Orthorhombic MgYGaO4 from first principles

MgYGaO4 was built from MgScGaO4 (Imma) by replacing Sc by Y.

Method
We optimised the atoms and lattice with plane-wave r2SCAN in our DFT code, keeping the symmetry. We then ran G0W0@HSE06 (VASP) on the result.

Computing times, on virtual CPUs of a shared AMD EPYC server
Method | k-points | One run
r2SCAN (our DFT code) | 6×6×6 | 62 s on 1 CPU
r2SCAN (VASP) | 6×6×6 | not given
mBJ (VASP) | 6×6×6 | not given
HLE17 (VASP) | 6×6×6 | not given
HSE06 (VASP) | 3×3×3 | not given
HISS (our DFT code) | 3×3×3 | 53 s on 1 CPU
G0W0@HSE06 (VASP) | 2×2×2 | not given
evGW0@r2SCAN (VASP) | 2×2×2 | not given
G0W0+BSE (VASP) | 5×5×5 | not given
One run is the wall time to compute the 14-atom cell from scratch, at fixed geometry with those k-points, plus any analysis of its bands, orbitals and charges, which differs between methods. The time of a method with +BSE in its name includes its semilocal bands and screening, but not the run whose gap it borrows.

The G0W0@HSE06 gap is rough, as its basis and k-mesh aren't fully converged. For the thermal conductivity, force constants were fitted to randomly displaced supercells, with k-meshes of their own, for the phonons' Boltzmann equation with three-phonon, four-phonon and isotope scattering. The crystal is perfect, ordered and at its 0 K volume, and conduction and scattering by electrons are left out. With r2SCAN or PBEsol, half of about 90 measured crystals came within a fifth and nine in ten within a factor of 2, not counting the softest and most anharmonic, for which no value is given. Heat that tunnels between modes is added, by Wigner's formula. Where vibrations are sensitive to thermal motion, as here, PBEsol has typically come out a sixth too low. A random alloy can conduct several times less than an ordered one, and tens of times less if its masses differ widely. A learned potential lacks long-range dipole forces, and is typically 10 to 25% from DFT.

Structure
data_MgYGaO4
_symmetry_space_group_name_H-M 'Imma'
_symmetry_Int_Tables_number 74
_cell_length_a 6.132
_cell_length_b 6.348
_cell_length_c 8.657
_cell_angle_alpha 90
_cell_angle_beta 90
_cell_angle_gamma 90
loop_
_atom_site_label
_atom_site_fract_x
_atom_site_fract_y
_atom_site_fract_z
O1 0 0.0042 0.7422
O2 0.2462 0.25 0.5079
Mg1 0.25 0.25 0.75
Y1 0 0 0
Ga1 0 0.25 0.3768

Stability
At 0 K, r2SCAN finds no imaginary vibration at the zone centre.

Properties
Method | Band gap (eV) | Formation energy (eV/atom) | Volume per atom (Å³) | Mean lattice thermal conductivity at 300 K (W/(m K))
r2SCAN | 3.29 | −2.854 | 12.04 | 6.9
G0W0@HSE06 | 5.22 | n/a | n/a | n/a

In r2SCAN the gap is nearly direct; the valence edge is mainly O p; the conduction edge is mainly Ga s, O s and Y d. The self-consistent evGW0@r2SCAN in the program VASP gives a band gap of 5.00 eV. Excitons were added by the Bethe-Salpeter equation (G0W0+BSE, in VASP), on PBEsol bands moved rigidly to the gap of G0W0@HSE06. The equation's k-mesh and limited bands can put its refractive index 5% off, or 10% near the absorption edge. Too narrow a borrowed gap puts the excitons too low by as much, and an index too high. In G0W0+BSE, the mean refractive index at 589 nm is 1.91.